Relaxed structures: Cd3S2Se

One point defect at a time was put into Cd3S2Se: Se vacancy (site 1 of 2); Cd interstitial. The perfect cell has 36 atoms. Its lattice was held, and the atoms relaxed.

Cd3S2Se (P3m1), relaxed in PBE (GPAW):
{"group": "P3m1", "cell": {"a": 4.248, "c": 20.792}, "sites": [["Cd", "1a", 0, 0, 0.1619], ["Cd", "1a", 0, 0, 0.4996], ["Cd", "1a", 0, 0, 0.8378], ["Cd", "1c", "2/3", "1/3", 0.3237], ["Cd", "1c", "2/3", "1/3", 0.6758], ["Cd", "1c", "2/3", "1/3", 0.9999], ["S", "1a", 0, 0, 0.0383], ["S", "1a", 0, 0, 0.7142], ["S", "1c", "2/3", "1/3", 0.2004], ["S", "1c", "2/3", "1/3", 0.8763], ["Se", "1a", 0, 0, 0.371], ["Se", "1c", "2/3", "1/3", 0.5468]]}

Cd3S2Se (P3m1), relaxed in PBE+D3 (CP2K):
{"group": "P3m1", "cell": {"a": 4.214, "c": 20.652}, "sites": [["Cd", "1a", 0, 0, 0.162], ["Cd", "1a", 0, 0, 0.5005], ["Cd", "1a", 0, 0, 0.8382], ["Cd", "1c", "2/3", "1/3", 0.0001], ["Cd", "1c", "2/3", "1/3", 0.3241], ["Cd", "1c", "2/3", "1/3", 0.6766], ["S", "1a", 0, 0, 0.2856], ["S", "1a", 0, 0, 0.9617], ["S", "1c", "2/3", "1/3", 0.1236], ["S", "1c", "2/3", "1/3", 0.7998], ["Se", "1a", 0, 0, 0.6288], ["Se", "1c", "2/3", "1/3", 0.4528]]}

A neutral Se vacancy (site 1 of 2) in Cd3S2Se (P3m1), 36-atom cell, relaxed in PBE (GPAW):
{"group": "P31m", "cell": {"a": 7.358, "c": 20.792}, "sites": [["Cd", "1a", 0, 0, 0.1625], ["Cd", "1a", 0, 0, 0.4754], ["Cd", "1a", 0, 0, 0.8418], ["Cd", "2b", "1/3", "2/3", 0.1615], ["Cd", "2b", "1/3", "2/3", 0.5135], ["Cd", "2b", "1/3", "2/3", 0.8318], ["Cd", "3c", 0, 0.6628, 0.9985], ["Cd", "3c", 0, 0.663, 0.3254], ["Cd", "3c", 0, 0.7429, 0.6722], ["S", "1a", 0, 0, 0.2888], ["S", "1a", 0, 0, 0.9647], ["S", "2b", "1/3", "2/3", 0.2863], ["S", "2b", "1/3", "2/3", 0.9583], ["S", "3c", 0, 0.6666, 0.1237], ["S", "3c", 0, 0.6738, 0.7969], ["Se", "2b", "1/3", "2/3", 0.6391], ["Se", "3c", 0, 0.653, 0.4562]]}

A neutral Cd interstitial in Cd3S2Se (P3m1), 36-atom cell, relaxed in PBE (GPAW):
{"group": "P31m", "cell": {"a": 7.358, "c": 20.792}, "sites": [["Cd", "1a", 0, 0, 0.3916], ["Cd", "3c", 0, 0.3325, 0.9978], ["Cd", "3c", 0, 0.3331, 0.6802], ["Cd", "3c", 0, 0.3334, 0.3175], ["Cd", "3c", 0, 0.663, 0.1566], ["Cd", "3c", 0, 0.6667, 0.8389], ["Cd", "3c", 0, 0.6761, 0.5074], ["S", "3c", 0, 0.3303, 0.1205], ["S", "3c", 0, 0.3335, 0.8022], ["S", "3c", 0, 0.657, 0.2798], ["S", "3c", 0, 0.6661, 0.9614], ["Se", "3c", 0, 0.3472, 0.4568], ["Se", "3c", 0, 0.6672, 0.6343]]}

A neutral Cd interstitial in Cd3S2Se (P3m1), 36-atom cell, relaxed in PBE+D3 (CP2K):
{"group": "P31m", "cell": {"a": 7.299, "c": 20.652}, "sites": [["Cd", "1a", 0, 0, 0.6087], ["Cd", "3c", 0, 0.3218, 0.4925], ["Cd", "3c", 0, 0.3332, 0.161], ["Cd", "3c", 0, 0.3368, 0.8436], ["Cd", "3c", 0, 0.6639, 0.6821], ["Cd", "3c", 0, 0.6671, 0.3196], ["Cd", "3c", 0, 0.6675, 0.0023], ["S", "3c", 0, 0.334, 0.0385], ["S", "3c", 0, 0.341, 0.7205], ["S", "3c", 0, 0.6664, 0.1975], ["S", "3c", 0, 0.6696, 0.8795], ["Se", "3c", 0, 0.3328, 0.3658], ["Se", "3c", 0, 0.6498, 0.5439]]}
